Orthorhombic Ag5CrO4 from first principles

The starting structure is that of Na5MnO4 (Pmn21), with Mn replaced by Cr, and Na replaced by Ag.

VASP relaxed the atoms and the lattice in PBE+U, with PBE PAW potentials (O, Cr_pv, Ag), a 520 eV cutoff, Gaussian smearing of 0.05 eV, U = 3.7 eV on Cr d and 3×4×4 k-points along the computed cell's own vectors. r2SCAN was run once at that geometry, with no U, from the same starting spins. Its potential for Cr has the 3p shell in the core. The spins are collinear and spin–orbit coupling is left out, so no moment has an orbital part. An atom's moment is the part within a sphere round it, so the atoms' moments needn't add up to the cell's. In a test, such moments on V to Ni lay typically 0.2 to 0.4 μB from measured ordered moments. In a test, a search of spin orders like the one below ended with antiparallel spins for three in four known antiferromagnets, and with parallel ones for seven in eight ferromagnets.

Computing times, on virtual CPUs of a shared server
Method | k-points | Work | Runs | Total CPU time
PBE+U (VASP) | 3×4×4 | 1 cell of 20 atoms, relaxed | 9 | 6 h
r2SCAN (VASP) | 3×4×4 | 1 cell of 20 atoms, fixed geometry | 1 | 68 min
A total includes any relaxation, mostly from another method's geometry, and further runs for band edges, spin states, other properties or references, whose cells and meshes can differ.

A machine-learned potential finds that the relaxed structure, once disturbed, distorts and gains about 56 meV per atom or more. In a metal, r2SCAN tends to overstate moments. The PBE+U formation energy is against the pure elements, each relaxed by the same method but with no U on Cr. It includes the fitted corrections of Wang et al. (2021) that the Materials Project uses: −0.687 eV for each O and −1.999 eV for each Cr. In a test on known compounds, such values lay typically 0.05 eV per atom from measured enthalpies, and over 0.18 in one case of ten. It doesn't show whether the crystal is stable against other compounds.

The crystal is orthorhombic (Pmn21). Its 20-atom cell in fractional coordinates:
a, b, c = 9.162, 5.885, 5.766 Å; α, β, γ = 90°, 90°, 90°
O 0.5 0.8079 0.4924
O 0 0.1921 0.9924
O 0.5 0.227 0.2147
O 0 0.773 0.7147
O 0.6611 0.2147 0.66
O 0.8389 0.7853 0.16
O 0.1611 0.7853 0.16
O 0.3389 0.2147 0.66
Cr 0.5 0.1165 0.5061
Cr 0 0.8835 0.0061
Ag 0.5 0.6021 0.1478
Ag 0 0.3979 0.6478
Ag 0.6699 0.5952 0.7134
Ag 0.1699 0.4048 0.2134
Ag 0.3301 0.5952 0.7134
Ag 0.8301 0.4048 0.2134
Ag 0.1605 0.0043 0.4924
Ag 0.8395 0.0043 0.4924
Ag 0.6605 0.9957 0.9924
Ag 0.3395 0.9957 0.9924

Spin moments in μB, in the same order of atoms:
PBE+U: −0.05 0.05 −0.06 0.06 −0.06 0.06 0.06 −0.06 2.03 −2.03 0.01 −0.01 0.00 0.00 0.00 0.00 −0.01 −0.01 0.01 0.01
r2SCAN: −0.03 0.03 −0.04 0.04 −0.05 0.05 0.05 −0.05 1.79 −1.79 0.02 −0.02 0.01 −0.01 0.01 −0.01 −0.01 −0.01 0.01 0.01

Property | Method and value
Net spin moment of the 20-atom cell | PBE+U gives 0.00 μB, r2SCAN gives 0.00 μB
Formation energy | PBE+U gives −0.662 eV/atom
Volume | PBE+U gives 15.55 Å³ per atom

In PBE+U the state given has antiparallel spins that cancel, and no gap or one of under 0.1 eV. Its spins started with sizes of 4 μB on Cr. The crystal was first relaxed from a start with parallel spins, and one other pattern of signs was then tried at that geometry. That lay 15 meV per atom of Cr below the first state, so it was relaxed in its turn and is the one given. The first had parallel spins, with a net moment of 3.99 μB for this cell. An order that wasn't tried may lie lower. The relaxation kept the symmetry of the atoms and their starting spins. Any distortions of under 0.02 Å were then averaged out.